Relaxed structures from a DFT study of Pt on Al's site in LaAlO3 (R-3c)

They can include metastable forms and reference structures, such as a clean host or a free molecule. Learned potentials proposed many of the starting structures, and made any amorphous part.

A periodic cell (Al15La16O48Pt, net moment 1 μB), relaxed in HSE06:
80
Lattice="-5.3688 3.0997 8.7405 -5.3688 -3.0997 -8.7405 0 -6.1993 8.7405" pbc="T T T"
La -5.386 -3.07 -5.437
Al -2.685 -1.551 -4.37
O -6.703 -2.433 -3.359
O -5.186 -4.647 -3.277
O -4.018 -2.224 -3.193
Al -5.367 -3.105 -2.186
O -6.722 -3.981 -1.181
La -5.39 -6.174 -1.068
La -8.031 -1.584 -1.116
O -5.56 -1.555 -1.096
La -2.75 -1.568 -1.101
O -4.036 -3.771 -1.01
Al -2.685 -4.649 0.001
Al -5.37 0 0.001
Pt -0.001 -0.001 0.002
O -9.333 -1.066 0.944
O -6.704 -5.556 0.985
O -2.407 -3.037 1.023
O -4.024 -0.883 1.011
O -7.809 -3.136 1.136
La -5.367 -3.09 1.09
O -4.951 -7.547 1.211
O -6.697 -0.667 1.183
O -4.002 -5.153 1.264
O -1.387 -0.545 1.333
Al -5.355 -6.122 2.239
Al -8.034 -1.562 2.201
Al -2.704 -1.561 2.203
O -4.039 -2.491 3.149
O -6.719 -7.119 3.172
O -9.4 -2.438 3.197
O -8.33 0.044 3.199
La -8.091 -4.645 3.284
O -5.663 -4.625 3.3
La -2.663 -4.636 3.291
La -5.374 -0.005 3.267
O -2.93 -0.029 3.328
O -6.718 -2.159 3.404
O -1.359 -2.223 3.371
O -4.022 -6.743 3.48
Al -5.37 -3.1 4.372
Al -0.001 -3.101 4.372
Al -2.685 1.549 4.371
O -4.02 -4.041 5.338
O -6.718 0.539 5.258
O -7.808 -6.172 5.414
O -9.38 -3.978 5.373
O -5.076 -1.577 5.445
La -5.364 -6.193 5.475
O -2.411 -6.245 5.541
O -1.339 -3.764 5.548
La -8.077 -1.563 5.453
La -2.648 -1.557 5.459
O -6.701 -3.708 5.593
O -4.018 0.915 5.568
Al -8.034 -4.639 6.54
Al -2.705 -4.638 6.541
Al -5.385 -0.078 6.503
O -9.351 -5.653 7.412
O -6.736 -1.043 7.481
O -5.789 1.358 7.516
O -4.043 -5.533 7.559
O -2.931 -3.063 7.608
O -6.715 -5.315 7.732
O -8.331 -3.161 7.72
La -5.373 -3.11 7.651
O -1.408 -5.137 7.798
O -4.037 -0.64 7.759
Al -2.685 -1.55 8.742
La -7.99 -4.633 9.844
O -5.179 -4.644 9.837
O -6.704 -2.429 9.753
La -5.349 -0.026 9.815
La -2.708 -4.615 9.859
O -4.019 -2.217 9.923
Al -5.372 -3.095 10.93
O -6.722 -3.976 11.934
O -5.553 -1.552 12.018
O -4.035 -3.767 12.101
La -5.352 -3.135 14.181

A periodic cell (Al15La16O48Pt, charge -1, net moment 2 μB), relaxed in HSE06:
80
Lattice="-5.3688 3.0997 8.7405 -5.3688 -3.0997 -8.7405 0 -6.1993 8.7405" pbc="T T T"
La -5.39 -3.089 -5.471
Al -2.686 -1.552 -4.372
O -6.698 -2.437 -3.366
O -5.187 -4.643 -3.276
O -4.012 -2.221 -3.188
Al -5.369 -3.104 -2.186
O -6.711 -3.987 -1.175
La -5.388 -6.22 -1.073
O -5.558 -1.556 -1.098
La -8.046 -1.544 -1.094
La -2.742 -1.542 -1.086
O -4.024 -3.759 -1.015
Al -8.052 -4.65 0.003
Al -2.684 -4.646 0.001
Al -5.37 0 0.001
Pt 0 -0.005 0.01
O -6.708 -5.614 0.954
O -2.419 -3.044 1.029
O -9.243 -1.167 0.976
O -4.045 -0.892 1.015
La -5.353 -3.102 1.08
O -4.937 -7.564 1.186
O -7.745 -3.202 1.189
O -6.678 -0.67 1.19
O -4.008 -5.159 1.258
O -1.481 -0.544 1.432
Al -5.36 -6.145 2.222
Al -8.009 -1.589 2.216
Al -2.73 -1.567 2.231
O -6.72 -7.171 3.134
O -4.048 -2.516 3.146
O -9.393 -2.45 3.215
O -8.317 0.039 3.207
La -8.099 -4.66 3.275
O -5.68 -4.644 3.288
La -2.655 -4.642 3.284
La -5.386 0.009 3.275
O -1.366 -2.237 3.387
O -6.708 -2.145 3.425
O -2.995 -0.056 3.405
O -4.026 -6.752 3.467
Al -5.37 -3.1 4.371
Al -0.001 -3.101 4.373
Al -2.688 1.548 4.371
O -7.747 -6.149 5.344
O -4.031 -4.052 5.318
O -6.717 0.544 5.267
O -9.374 -3.964 5.358
La -5.354 -6.209 5.467
O -2.428 -6.24 5.525
O -1.346 -3.752 5.53
La -8.085 -1.558 5.46
O -5.06 -1.559 5.459
La -2.641 -1.543 5.471
O -6.692 -3.685 5.595
O -4.019 0.967 5.606
Al -8.009 -4.633 6.512
Al -2.731 -4.612 6.527
Al -5.38 -0.054 6.52
O -9.262 -5.64 7.325
O -6.727 -1.03 7.489
O -5.802 1.389 7.523
O -4.063 -5.531 7.55
O -2.99 -3.003 7.561
O -6.694 -5.305 7.728
O -8.313 -3.146 7.71
La -5.384 -3.098 7.662
O -1.494 -5.055 7.757
O -4.031 -0.583 7.792
La -7.998 -4.655 9.826
La -2.694 -4.654 9.833
O -5.182 -4.643 9.839
O -6.714 -2.438 9.757
La -5.347 0.01 9.821
O -4.029 -2.211 9.918
Al -5.37 -3.097 10.931
O -6.728 -3.98 11.927
O -5.553 -1.555 12.016
O -4.041 -3.764 12.108
La -5.352 -3.115 14.223

A periodic cell (Al15La16O48Pt, charge -2, net moment 1 μB), relaxed in HSE06:
80
Lattice="-5.3688 3.0997 8.7405 -5.3688 -3.0997 -8.7405 0 -6.1993 8.7405" pbc="T T T"
La -5.383 -3.095 -5.647
Al -2.704 -1.559 -4.351
O -4.135 -2.249 -3.35
O -6.818 -2.489 -3.263
O -5.247 -4.721 -3.188
Al -5.347 -3.113 -2.213
O -5.469 -1.478 -1.179
La -5.336 -6.238 -1.057
O -3.93 -3.658 -1.079
La -7.933 -1.614 -1.106
O -6.606 -3.92 -1.032
La -2.751 -1.48 -1.038
O -6.804 -5.62 1.041
O -4.098 -5.343 1.008
O -6.804 -0.683 1.017
O -2.539 -3.167 1.129
La -5.351 -3.127 1.066
O -4.186 -0.976 1.112
O -7.835 -3.202 1.204
O -9.422 -1.089 1.166
O -1.587 -0.654 1.169
O -5.261 -7.724 1.362
Al -5.374 -6.164 2.217
Al -8.011 -1.577 2.194
Al -2.718 -1.561 2.208
O -5.52 -4.559 3.142
La -2.664 -4.634 3.241
O -8.216 0.069 3.19
La -8.056 -4.655 3.253
O -3.904 -2.459 3.32
O -1.232 -2.155 3.279
O -6.581 -2.097 3.292
La -5.361 0.025 3.271
O -2.886 0.035 3.309
O -6.666 -6.977 3.418
O -3.925 -6.711 3.363
O -9.257 -2.444 3.373
Al -5.358 -3.104 4.347
Al -10.733 -3.092 4.364
Al -2.713 1.562 4.413
O -6.804 -3.81 5.33
O -1.481 -3.781 5.326
O -9.508 -4.084 5.419
O -4.144 -4.109 5.409
La -2.656 -1.548 5.449
O -6.805 0.537 5.389
La -5.386 -6.225 5.462
O -5.152 -1.623 5.496
La -8.075 -1.541 5.452
O -4.173 0.891 5.456
O -2.534 -6.274 5.555
O -7.967 -6.245 5.618
Al -8.015 -4.575 6.534
Al -2.712 -4.623 6.508
Al -5.397 -0.085 6.541
O -8.132 -2.912 7.419
O -2.873 -2.98 7.5
O -6.573 -5.218 7.627
O -1.367 -5.067 7.635
O -6.574 -1.077 7.625
O -3.942 -5.483 7.717
La -5.357 -3.114 7.654
O -3.9 -0.556 7.667
O -5.927 1.131 7.787
O -9.148 -4.929 7.907
Al -8.026 -1.562 8.689
Al -2.686 -1.555 8.73
Al -5.377 -6.167 8.752
La -2.554 -4.722 9.79
O -6.816 -2.531 9.817
O -4.124 -2.224 9.765
La -5.391 0.031 9.805
La -8.106 -4.654 9.908
O -5.216 -4.699 9.913
Al -5.359 -3.104 10.878
O -5.51 -1.515 11.929
O -3.952 -3.688 12.046
O -6.63 -3.967 12.056
La -5.393 -3.085 14.028
Pt -5.005 -3.352 16.759

A periodic cell (Al15La16O48Pt, charge -3), relaxed in HSE06:
80
Lattice="-5.3688 3.0997 8.7405 -5.3688 -3.0997 -8.7405 0 -6.1993 8.7405" pbc="T T T"
La -5.365 -3.066 -5.653
Al -5.353 -6.184 -4.354
Al -2.687 -1.551 -4.346
O -4.125 -2.217 -3.328
O -5.23 -4.696 -3.199
O -6.803 -2.464 -3.25
Al -5.338 -3.113 -2.196
O -3.908 -3.65 -1.082
La -7.944 -1.582 -1.111
O -5.445 -1.491 -1.149
La -5.342 -6.33 -1.02
O -6.599 -3.936 -1.037
La -2.744 -1.427 -1.049
O -6.817 -0.651 1.022
O -6.824 -5.586 1.055
O -4.111 -5.258 1.071
O -2.494 -3.152 1.111
La -5.358 -3.119 1.058
O -4.18 -0.96 1.118
O -7.866 -3.151 1.173
O -1.569 -0.632 1.175
O -5.219 -7.651 1.275
O -9.448 -1.004 1.381
Al -5.377 -6.146 2.215
Al -7.999 -1.562 2.246
Al -2.696 -1.563 2.198
O -5.567 -4.589 3.202
La -2.648 -4.638 3.224
La -8.063 -4.66 3.258
O -3.883 -2.503 3.285
O -6.539 -2.11 3.256
O -1.199 -2.144 3.28
La -5.359 0.043 3.28
O -2.875 0.01 3.312
O -8.152 0.057 3.27
O -6.656 -7.037 3.361
O -3.929 -6.733 3.351
O -9.194 -2.505 3.437
Al -5.353 -3.095 4.346
Al -2.704 1.554 4.393
O -1.479 -3.76 5.343
O -4.157 -4.099 5.404
O -6.823 -3.728 5.379
O -5.115 -1.592 5.435
O -6.779 0.585 5.415
O -4.145 0.868 5.411
O -7.92 -6.212 5.524
La -5.373 -6.231 5.46
O -2.54 -6.236 5.536
O -9.528 -4.086 5.46
La -8.084 -1.536 5.496
La -2.645 -1.521 5.45
Al -8.024 -4.593 6.534
Al -2.732 -4.586 6.515
Al -5.39 -0.099 6.531
O -8.243 -3 7.539
O -2.931 -2.931 7.478
O -6.624 -1.206 7.495
O -6.563 -5.235 7.596
O -3.985 -5.471 7.688
O -1.476 -4.991 7.712
La -5.354 -3.127 7.654
O -3.915 -0.544 7.656
O -9.118 -5.163 7.846
O -6.009 0.968 7.846
Pt -5.024 2.634 7.854
Al -5.382 -6.163 8.748
Al -8.026 -1.558 8.695
Al -2.697 -1.535 8.717
La -2.57 -4.714 9.794
O -6.826 -2.532 9.81
O -4.124 -2.199 9.776
La -8.143 -4.685 9.869
O -5.213 -4.68 9.886
La -5.322 0.1 9.851
Al -5.368 -3.092 10.863
O -5.512 -1.501 11.925
O -6.633 -3.962 12.033
O -3.949 -3.698 12.017
La -5.399 -3.086 14.01

A periodic cell (Al15La16O48Pt, charge -1), relaxed in HSE06:
80
Lattice="-5.3688 3.0997 8.7405 -5.3688 -3.0997 -8.7405 0 -6.1993 8.7405" pbc="T T T"
La -5.407 -3.082 -5.427
O -6.692 -2.427 -3.357
O -5.201 -4.646 -3.277
O -4.015 -2.232 -3.203
Al -5.361 -3.104 -2.179
O -6.729 -3.97 -1.173
La -8.053 -1.586 -1.115
O -5.564 -1.548 -1.102
La -2.703 -1.543 -1.105
La -5.392 -6.213 -1.022
O -4.032 -3.76 -1.012
Al -8.057 -4.636 0.013
Al -2.682 -4.612 0.015
Pt -10.734 -0.07 0.1
O -6.735 -5.501 1.025
O -2.351 -2.982 0.991
O -9.331 -1.167 0.961
O -4.028 -0.873 1.019
O -4.879 -7.247 1.068
La -5.377 -3.056 1.081
O -7.813 -3.144 1.159
O -6.705 -0.673 1.164
O -3.975 -4.972 1.338
O -1.401 -0.53 1.415
Al -8.037 -1.569 2.209
Al -2.701 -1.567 2.212
Al -5.34 -6.054 2.25
O -4.036 -2.498 3.15
O -8.389 0.056 3.132
O -6.701 -7.137 3.154
O -9.383 -2.459 3.244
La -5.363 -0.006 3.23
La -8.104 -4.655 3.289
O -5.685 -4.626 3.346
La -2.642 -4.641 3.314
O -2.922 -0.047 3.341
O -1.365 -2.255 3.397
O -6.71 -2.148 3.403
O -4.023 -6.74 3.469
Al -8.058 1.523 4.34
Al -5.37 -3.105 4.379
Al -0.001 -3.12 4.399
Al -2.682 1.534 4.364
O -6.753 0.401 5.116
O -4.014 -4.053 5.348
O -7.814 -6.185 5.414
O -9.396 -3.999 5.415
O -2.415 -6.266 5.527
La -5.357 -6.208 5.48
La -8.097 -1.582 5.463
O -5.053 -1.621 5.466
La -2.635 -1.555 5.471
O -3.992 0.862 5.527
O -1.336 -3.791 5.568
O -6.719 -3.706 5.598
Al -5.4 -0.111 6.445
Al -8.041 -4.651 6.559
Al -2.698 -4.651 6.559
O -5.864 1.4 7.181
O -9.314 -5.668 7.494
O -6.729 -1.036 7.48
O -4.047 -5.531 7.554
O -2.924 -3.059 7.62
O -6.695 -5.301 7.72
O -8.326 -3.138 7.734
La -5.381 -3.111 7.664
O -1.426 -5.199 7.828
O -4.052 -0.61 7.769
Al -5.37 -6.195 8.735
La -8.04 -4.634 9.818
O -5.173 -4.642 9.831
O -6.711 -2.42 9.76
La -5.333 -0.036 9.833
La -2.685 -4.614 9.856
O -4.035 -2.218 9.915
Al -5.379 -3.104 10.932
O -6.721 -3.982 11.927
O -5.539 -1.551 12.016
O -4.025 -3.774 12.092
La -5.351 -3.167 14.24

A periodic cell (Al15La16O48Pt, charge +3, net moment 2 μB), relaxed in DD-RSH-CAM:
80
Lattice="-5.3688 3.0997 8.7405 -5.3688 -3.0997 -8.7405 0 -6.1993 8.7405" pbc="T T T"
La -5.368 -3.099 -5.362
Al -2.685 -1.55 -4.37
O -5.236 -4.643 -3.282
O -6.766 -2.428 -3.284
O -4.083 -2.213 -3.264
Al -5.37 -3.099 -2.19
La -5.355 -6.064 -1.127
O -6.67 -3.965 -1.113
O -3.984 -3.791 -1.092
La -7.954 -1.627 -1.12
O -5.477 -1.558 -1.09
La -2.817 -1.597 -1.128
Al -2.685 -4.65 0.001
Al -5.37 0 0.001
Pt -0.001 0 0.001
O -6.749 -5.58 1.05
O -2.512 -3.046 1.048
O -5.067 -7.771 1.098
O -4.084 -5.279 1.132
O -7.884 -3.112 1.116
La -5.372 -3.1 1.124
O -9.528 -1.028 1.058
O -4.104 -0.893 1.114
O -6.815 -0.654 1.074
O -1.428 -0.509 1.139
Al -5.373 -6.142 2.225
Al -8.004 -1.575 2.225
Al -2.737 -1.582 2.229
O -6.641 -7.142 3.214
O -1.262 -2.188 3.25
O -8.233 0.006 3.243
O -3.973 -6.823 3.313
La -2.693 -4.657 3.294
La -8.054 -4.637 3.288
O -5.571 -4.645 3.291
O -9.312 -2.454 3.283
O -3.957 -2.504 3.266
O -6.619 -2.171 3.294
La -5.36 -0.004 3.292
O -2.861 -0.032 3.317
Al -5.37 -3.1 4.371
Al -0.001 -3.1 4.372
Al -2.685 1.549 4.371
O -7.878 -6.168 5.424
O -4.12 -4.028 5.447
La -8.046 -1.542 5.449
O -6.765 0.623 5.428
La -5.379 -6.195 5.451
O -2.505 -6.206 5.499
O -9.478 -4.012 5.493
O -6.783 -3.696 5.476
O -1.428 -3.746 5.46
O -5.168 -1.555 5.451
La -2.685 -1.562 5.454
O -4.098 0.941 5.528
Al -8.002 -4.619 6.514
Al -2.736 -4.626 6.518
Al -5.366 -0.058 6.518
O -9.311 -5.691 7.603
O -6.635 -5.307 7.629
La -5.367 -3.1 7.618
O -2.855 -3.088 7.626
O -6.655 -0.922 7.61
O -5.672 1.571 7.644
O -3.924 -5.546 7.669
O -1.211 -5.172 7.684
O -8.228 -3.155 7.695
O -3.99 -0.62 7.693
Al -2.685 -1.55 8.741
O -5.263 -4.642 9.832
O -6.756 -2.41 9.835
La -7.922 -4.604 9.87
La -2.786 -4.572 9.862
O -4.068 -2.235 9.855
La -5.384 -0.136 9.869
Al -5.368 -3.1 10.932
O -6.655 -3.987 12.006
O -3.973 -3.772 12.026
O -5.504 -1.557 12.025
La -5.37 -3.101 14.105

A periodic cell (Al15La16O48Pt, charge +2, net moment 1 μB), relaxed in DD-RSH-CAM:
80
Lattice="-5.3688 3.0997 8.7405 -5.3688 -3.0997 -8.7405 0 -6.1993 8.7405" pbc="T T T"
La -5.373 -3.082 -5.393
Al -5.37 -6.196 -4.366
O -5.227 -4.64 -3.28
O -6.77 -2.432 -3.276
O -4.088 -2.198 -3.26
Al -5.367 -3.097 -2.188
La -5.35 -6.083 -1.104
O -6.661 -3.979 -1.107
O -3.974 -3.778 -1.093
La -7.97 -1.618 -1.117
O -5.492 -1.556 -1.084
La -2.781 -1.587 -1.116
Pt -5.37 -9.296 0.004
Al -8.054 -4.646 0.005
Al -2.686 -4.647 0.004
O -2.502 -3.046 1.047
O -5.052 -7.722 1.127
O -6.762 -5.573 1.063
O -4.088 -5.241 1.143
O -7.878 -3.103 1.113
La -5.368 -3.095 1.124
O -9.533 -1.016 1.08
O -4.117 -0.901 1.121
O -6.825 -0.637 1.074
O -1.46 -0.493 1.153
Al -5.369 -6.155 2.218
Al -8.012 -1.568 2.222
Al -2.722 -1.569 2.218
O -6.646 -7.128 3.241
O -1.249 -2.177 3.245
O -8.244 0.01 3.248
O -3.965 -6.801 3.33
La -2.686 -4.651 3.295
La -8.058 -4.639 3.294
O -5.577 -4.643 3.295
O -9.3 -2.465 3.291
O -3.944 -2.506 3.271
O -6.611 -2.159 3.29
La -5.359 0.004 3.292
O -2.865 -0.027 3.322
Al -8.054 -7.746 4.375
Al -2.686 -7.746 4.375
Al -5.369 -3.097 4.374
O -7.875 -6.166 5.426
O -6.775 0.608 5.419
La -5.382 -6.197 5.457
O -2.496 -6.202 5.501
O -9.49 -4.017 5.503
O -4.128 -4.034 5.459
O -6.795 -3.687 5.478
O -1.44 -3.729 5.457
O -5.162 -1.551 5.454
La -2.68 -1.555 5.454
La -8.055 -1.541 5.453
O -4.094 0.934 5.508
Al -8.017 -4.624 6.53
Al -2.728 -4.626 6.528
Al -5.371 -0.039 6.531
O -9.279 -5.7 7.596
O -6.622 -5.293 7.627
La -5.37 -3.1 7.627
O -2.861 -3.09 7.636
O -6.652 -0.953 7.606
O -5.687 1.528 7.622
O -3.914 -5.557 7.675
O -1.206 -5.177 7.669
O -8.237 -3.147 7.702
O -3.977 -0.62 7.685
Al -5.37 -6.196 8.745
O -5.248 -4.638 9.834
O -6.765 -2.415 9.843
La -7.957 -4.606 9.865
La -2.771 -4.574 9.865
O -4.079 -2.214 9.857
La -5.39 -0.11 9.853
Al -5.372 -3.097 10.937
O -6.652 -3.994 12.011
O -3.97 -3.761 12.026
O -5.512 -1.554 12.03
La -5.366 -3.112 14.145

A periodic cell (Al15La16O48Pt, charge +1), relaxed in DD-RSH-CAM:
80
Lattice="-5.3688 3.0997 8.7405 -5.3688 -3.0997 -8.7405 0 -6.1993 8.7405" pbc="T T T"
La -5.369 -3.093 -5.433
Al -2.685 -1.55 -4.37
O -5.219 -4.641 -3.286
O -6.78 -2.448 -3.279
O -4.094 -2.192 -3.267
Al -5.368 -3.099 -2.192
La -5.354 -6.118 -1.105
O -6.65 -3.998 -1.109
O -3.962 -3.76 -1.096
La -7.99 -1.6 -1.102
O -5.506 -1.558 -1.089
La -2.759 -1.572 -1.103
Al -2.685 -4.65 0.001
Al -5.37 0 0.001
Pt -0.001 0 0.001
O -2.498 -3.06 1.05
O -5.062 -7.706 1.116
O -6.773 -5.591 1.059
O -4.095 -5.237 1.134
O -7.86 -3.118 1.114
La -5.372 -3.103 1.117
O -9.515 -1.055 1.126
O -4.141 -0.924 1.123
O -6.822 -0.629 1.07
O -1.519 -0.516 1.143
Al -5.369 -6.166 2.208
Al -8.026 -1.568 2.209
Al -2.714 -1.565 2.208
O -6.639 -7.146 3.236
O -1.238 -2.174 3.245
O -3.956 -6.8 3.318
La -2.679 -4.655 3.289
La -8.058 -4.646 3.289
O -5.582 -4.649 3.29
O -9.284 -2.487 3.308
O -3.934 -2.518 3.271
O -6.603 -2.151 3.282
O -8.243 0.006 3.254
La -5.362 0.009 3.288
O -2.88 -0.032 3.327
Al -5.37 -3.1 4.371
Al -0.001 -3.1 4.371
Al -2.685 1.55 4.371
O -7.86 -6.168 5.416
O -1.456 -3.712 5.434
O -6.783 0.6 5.424
La -5.377 -6.209 5.454
O -2.496 -6.206 5.488
O -9.501 -4.025 5.497
O -4.136 -4.048 5.46
O -6.805 -3.683 5.472
O -5.157 -1.551 5.452
La -2.681 -1.553 5.454
La -8.059 -1.547 5.453
O -4.101 0.947 5.506
Al -8.026 -4.635 6.535
Al -2.713 -4.632 6.533
Al -5.37 -0.035 6.533
O -9.22 -5.685 7.6
O -6.598 -5.277 7.62
O -1.224 -5.145 7.616
La -5.369 -3.095 7.626
O -2.879 -3.082 7.628
O -6.645 -0.961 7.608
O -5.677 1.506 7.626
O -3.918 -5.57 7.672
O -8.241 -3.14 7.693
O -3.966 -0.609 7.683
Al -2.685 -1.55 8.741
La -7.981 -4.626 9.846
O -5.233 -4.642 9.832
La -2.748 -4.601 9.845
O -6.777 -2.44 9.839
La -5.384 -0.084 9.847
O -4.088 -2.203 9.851
Al -5.37 -3.1 10.934
O -6.644 -4.008 12.009
O -3.959 -3.752 12.021
O -5.521 -1.559 12.028
La -5.37 -3.105 14.174

A periodic cell (Al15La16O48Pt, net moment 1 μB), relaxed in DD-RSH-CAM:
80
Lattice="-5.3688 3.0997 8.7405 -5.3688 -3.0997 -8.7405 0 -6.1993 8.7405" pbc="T T T"
La -5.386 -3.064 -5.434
Al -2.685 -1.551 -4.371
O -6.7 -2.43 -3.36
O -5.192 -4.647 -3.277
O -4.013 -2.23 -3.191
Al -5.367 -3.105 -2.186
O -6.725 -3.976 -1.183
La -5.39 -6.17 -1.069
La -8.029 -1.581 -1.116
O -5.555 -1.555 -1.096
La -2.748 -1.566 -1.102
O -4.038 -3.772 -1.009
Al -2.685 -4.649 0.001
Al -5.37 0 0.001
Pt -0.001 0 0.002
O -9.331 -1.056 0.946
O -6.703 -5.55 0.986
O -2.415 -3.038 1.026
O -4.021 -0.881 1.009
O -7.819 -3.135 1.133
La -5.369 -3.095 1.09
O -4.963 -7.546 1.214
O -6.692 -0.673 1.184
O -3.996 -5.16 1.261
O -1.379 -0.558 1.331
Al -5.353 -6.123 2.238
Al -8.036 -1.563 2.2
Al -2.703 -1.56 2.203
O -6.725 -7.11 3.174
O -4.043 -2.48 3.151
O -9.406 -2.433 3.195
O -8.323 0.041 3.202
La -8.086 -4.642 3.285
O -5.649 -4.626 3.299
La -2.661 -4.634 3.291
La -5.372 -0.004 3.268
O -2.921 -0.026 3.326
O -6.722 -2.166 3.401
O -1.363 -2.226 3.375
O -4.023 -6.749 3.48
Al -5.37 -3.101 4.372
Al -0.001 -3.101 4.373
Al -2.685 1.549 4.371
O -4.016 -4.033 5.341
O -6.718 0.546 5.259
O -7.816 -6.175 5.417
O -9.376 -3.974 5.371
O -5.09 -1.576 5.445
La -5.366 -6.194 5.474
O -2.418 -6.243 5.539
O -1.334 -3.769 5.549
La -8.077 -1.567 5.453
La -2.654 -1.559 5.461
O -6.697 -3.72 5.592
O -4.013 0.907 5.566
Al -8.036 -4.641 6.54
Al -2.704 -4.637 6.543
Al -5.386 -0.077 6.504
O -9.358 -5.641 7.415
O -6.742 -1.034 7.483
O -5.776 1.356 7.513
O -4.048 -5.527 7.558
O -2.922 -3.065 7.611
O -6.718 -5.319 7.734
O -8.324 -3.16 7.717
La -5.372 -3.105 7.65
O -1.41 -5.147 7.797
O -4.039 -0.647 7.759
Al -2.685 -1.55 8.742
La -7.992 -4.633 9.845
O -5.184 -4.644 9.837
O -6.701 -2.428 9.751
La -5.351 -0.032 9.815
La -2.709 -4.62 9.859
O -4.014 -2.224 9.925
Al -5.372 -3.095 10.929
O -6.726 -3.97 11.933
O -5.547 -1.552 12.018
O -4.038 -3.769 12.101
La -5.353 -3.138 14.177

A periodic cell (Al15La16O48Pt, charge -1, net moment 2 μB), relaxed in DD-RSH-CAM:
80
Lattice="-5.3688 3.0997 8.7405 -5.3688 -3.0997 -8.7405 0 -6.1993 8.7405" pbc="T T T"
La -5.392 -3.085 -5.466
Al -2.686 -1.552 -4.372
O -6.694 -2.433 -3.366
O -5.193 -4.643 -3.275
O -4.008 -2.228 -3.186
Al -5.369 -3.104 -2.185
O -6.713 -3.982 -1.175
La -5.388 -6.217 -1.073
O -5.553 -1.556 -1.099
La -8.045 -1.544 -1.094
La -2.743 -1.545 -1.088
O -4.027 -3.761 -1.014
Al -8.051 -4.65 0.003
Al -2.684 -4.646 0.002
Al -5.37 0 0.001
Pt 0 -0.003 0.006
O -6.704 -5.607 0.953
O -2.426 -3.047 1.033
O -9.238 -1.157 0.983
O -4.042 -0.888 1.012
La -5.354 -3.102 1.08
O -4.948 -7.563 1.191
O -7.752 -3.204 1.187
O -6.673 -0.674 1.19
O -4.004 -5.164 1.255
O -1.477 -0.561 1.432
Al -5.356 -6.148 2.221
Al -8.01 -1.589 2.213
Al -2.728 -1.564 2.231
O -6.724 -7.163 3.137
O -4.05 -2.505 3.148
O -9.398 -2.446 3.215
O -8.311 0.038 3.21
La -8.096 -4.66 3.274
O -5.667 -4.645 3.285
La -2.655 -4.642 3.284
La -5.387 0.006 3.275
O -6.713 -2.154 3.422
O -1.371 -2.243 3.393
O -2.99 -0.052 3.404
O -4.028 -6.758 3.47
Al -5.37 -3.099 4.37
Al -0.001 -3.101 4.373
Al -2.687 1.548 4.372
O -7.753 -6.153 5.345
O -4.026 -4.042 5.321
O -6.715 0.551 5.265
O -9.369 -3.958 5.352
La -5.353 -6.207 5.466
O -2.436 -6.239 5.523
O -1.342 -3.754 5.53
La -8.083 -1.561 5.46
O -5.072 -1.557 5.461
La -2.645 -1.54 5.473
O -6.688 -3.698 5.592
O -4.016 0.96 5.604
Al -8.009 -4.634 6.511
Al -2.73 -4.611 6.529
Al -5.382 -0.053 6.521
O -9.262 -5.627 7.322
O -4.069 -5.524 7.55
O -6.732 -1.024 7.491
O -5.792 1.384 7.521
O -2.984 -3.001 7.563
O -6.697 -5.31 7.731
O -8.306 -3.143 7.707
La -5.386 -3.095 7.661
O -1.502 -5.061 7.751
O -4.035 -0.591 7.793
La -7.998 -4.65 9.829
La -2.694 -4.659 9.835
O -5.186 -4.643 9.84
O -6.71 -2.436 9.756
La -5.345 0.005 9.822
O -4.025 -2.218 9.919
Al -5.37 -3.097 10.93
O -6.731 -3.975 11.926
O -5.547 -1.555 12.015
O -4.045 -3.768 12.109
La -5.353 -3.117 14.219

A periodic cell (Al15La16O48Pt, charge -2, net moment 1 μB), relaxed in DD-RSH-CAM:
80
Lattice="-5.3688 3.0997 8.7405 -5.3688 -3.0997 -8.7405 0 -6.1993 8.7405" pbc="T T T"
La -5.379 -3.098 -5.65
Al -2.706 -1.56 -4.351
O -4.133 -2.256 -3.351
O -6.817 -2.485 -3.26
O -5.255 -4.722 -3.185
Al -5.345 -3.115 -2.214
O -5.464 -1.479 -1.18
La -5.333 -6.24 -1.057
O -3.933 -3.661 -1.082
La -7.923 -1.622 -1.109
O -6.609 -3.912 -1.032
La -2.747 -1.48 -1.036
O -6.804 -5.615 1.041
O -4.095 -5.347 1.005
O -6.798 -0.69 1.016
O -2.546 -3.171 1.129
La -5.352 -3.13 1.068
O -4.185 -0.973 1.112
O -7.841 -3.204 1.204
O -9.412 -1.093 1.174
O -1.593 -0.667 1.177
O -5.271 -7.713 1.368
Al -5.374 -6.162 2.219
Al -8.011 -1.58 2.194
Al -2.72 -1.561 2.211
O -5.51 -4.561 3.143
La -2.664 -4.632 3.24
O -8.208 0.071 3.188
La -8.055 -4.653 3.253
O -3.908 -2.449 3.322
O -1.234 -2.159 3.281
O -6.585 -2.104 3.292
La -5.361 0.028 3.272
O -2.882 0.038 3.312
O -6.672 -6.969 3.421
O -3.927 -6.716 3.362
O -9.26 -2.439 3.378
Al -5.359 -3.104 4.348
Al -10.734 -3.091 4.364
Al -2.713 1.563 4.413
O -6.8 -3.818 5.331
O -1.479 -3.786 5.323
O -9.508 -4.08 5.418
O -4.141 -4.102 5.412
La -2.658 -1.551 5.448
O -6.807 0.538 5.385
La -5.386 -6.226 5.462
O -5.163 -1.622 5.498
La -8.078 -1.543 5.452
O -4.171 0.887 5.456
O -2.543 -6.276 5.553
O -7.972 -6.245 5.618
Al -8.015 -4.574 6.537
Al -2.711 -4.623 6.508
Al -5.4 -0.083 6.542
O -8.12 -2.911 7.419
O -2.869 -2.978 7.501
O -6.571 -5.221 7.629
O -1.373 -5.069 7.624
O -6.578 -1.067 7.629
O -3.944 -5.482 7.719
La -5.357 -3.11 7.656
O -3.902 -0.562 7.668
O -5.916 1.14 7.773
O -9.144 -4.924 7.902
Al -8.024 -1.564 8.686
Al -2.687 -1.556 8.731
Al -5.376 -6.166 8.753
La -2.551 -4.726 9.784
O -6.814 -2.529 9.818
O -4.123 -2.229 9.766
La -5.394 0.033 9.798
La -8.108 -4.656 9.904
O -5.225 -4.699 9.915
Al -5.359 -3.104 10.875
O -5.504 -1.517 11.93
O -3.957 -3.689 12.048
O -6.632 -3.961 12.057
La -5.395 -3.084 14.019
Pt -4.997 -3.347 16.767
